Relaxed structures: AuBr

The amount of Te in a sheet of AuBr was varied, by putting it in place of one Br atom in cells of 36, 16 and 8 atoms. In each cell the atoms and the in-plane lattice relaxed.

A sheet of AuBr, relaxed in PBEsol (VASP):
4
Lattice="4.1155 0.0457 0 0.0457 4.1155 0 0 0 17.0357" pbc="T T F"
Br 0.023 2.058 6.513
Au 1.04 1.04 8.518
Au 3.121 3.121 8.518
Br 2.058 0.023 10.523

A sheet of AuBr, relaxed in WC (Quantum ESPRESSO):
4
Lattice="4.1129 0.0332 0 0.0332 4.1129 0 0 0 17.0357" pbc="T T F"
Br 0.017 2.056 6.499
Au 1.037 1.037 8.518
Au 3.11 3.11 8.518
Br 2.056 0.017 10.536

Te substituting for Br in a sheet of AuBr, 5.56% Te, spin-polarized, relaxed in PBEsol (VASP):
36
Lattice="0.0373 -12.377 0 12.375 -0.0373 0 0 0 17.0357" pbc="T T F"
Br 4.353 -10.41 6.341
Br 12.309 -6.03 6.333
Br 4.125 -6.217 6.414
Br 8.378 -10.338 6.52
Br 8.266 -6.218 6.525
Br 4.128 -2.078 6.524
Br 8.257 -2.09 6.518
Br 0.011 -1.97 6.519
Te 0.416 -9.929 7.04
Au 3.076 -9.337 8.213
Au 1.007 -7.264 8.21
Au 5.192 -11.387 8.438
Au 5.131 -7.295 8.393
Au 3.046 -5.212 8.393
Au 11.339 -5.193 8.434
Au 9.35 -11.352 8.549
Au 7.251 -9.325 8.469
Au 7.176 -5.185 8.488
Au 5.162 -3.168 8.487
Au 1.023 -3.099 8.467
Au 9.292 -3.115 8.505
Au 7.231 -1.057 8.505
Au 11.371 -1.033 8.547
Au 9.196 -7.168 8.62
Au 3.175 -1.147 8.617
Au 1.237 -11.515 8.853
Au 11.207 -9.15 8.856
Br 2.167 -8.176 10.256
Br 6.103 -8.324 10.41
Br 2.021 -4.242 10.413
Br 6.205 -12.382 10.46
Br 6.145 -4.199 10.501
Br 10.345 -4.181 10.458
Br 10.311 -0.037 10.541
Br 9.985 -8.106 10.775
Br 2.242 -0.36 10.775

Te substituting for Br in a sheet of AuBr, 12.5% Te, spin-polarized, relaxed in PBEsol (VASP):
16
Lattice="0.2937 -8.3073 0 8.3073 -0.2937 0 0 0 17.0357" pbc="T T F"
Br 4.374 -6.377 6.458
Br 4.227 -2.224 6.474
Br 0.073 -2.077 6.458
Te 0.22 -6.23 6.894
Au 5.484 -7.436 8.397
Au 3.264 -5.318 8.397
Au 1.132 -3.187 8.397
Au 7.322 -1.26 8.397
Au 5.242 -3.238 8.494
Au 3.212 -1.209 8.494
Au 1.466 -7.477 8.724
Au 7.281 -5.278 8.724
Br 6.535 -8.517 10.363
Br 2.213 -4.238 10.363
Br 6.13 -4.126 10.626
Br 2.325 -0.321 10.626

Te substituting for Br in a sheet of AuBr, 25% Te, spin-polarized, relaxed in PBEsol (VASP):
8
Lattice="3.7818 3.7818 0 -4.9738 4.9738 0 0 0 17.0357" pbc="T T F"
Te -0.298 2.189 6.826
Br -0.894 6.567 6.807
Au 2.647 3.026 8.275
Au 0.539 5.134 8.275
Au -1.581 3.472 8.609
Au -3.989 5.88 8.609
Br 1.593 4.08 10.32
Br -2.785 4.676 10.421

Te substituting for Br in a sheet of AuBr, 25% Te, spin-polarized, relaxed in WC (Quantum ESPRESSO):
8
Lattice="3.7807 3.7807 0 -4.9801 4.9801 0 0 0 17.0357" pbc="T T F"
Te -0.3 2.19 6.818
Br -0.899 6.571 6.783
Au 2.64 3.031 8.257
Au 0.541 5.13 8.257
Au -1.594 3.484 8.624
Au -3.986 5.876 8.624
Br 1.591 4.081 10.325
Br -2.79 4.68 10.455

Te substituting for Br in a sheet of AuBr, 25% Te, spin-polarized, relaxed in r2SCAN (GPAW):
8
Lattice="3.9065 3.9065 0 -5.0462 5.0462 0 0 0 17.0357" pbc="T T F"
Te -0.285 2.238 6.75
Br -0.855 6.715 6.799
Au 2.825 3.035 8.406
Au 0.512 5.348 8.406
Au -1.563 3.516 8.544
Au -4.053 6.006 8.544
Br 1.668 4.191 10.322
Br -2.808 4.761 10.371
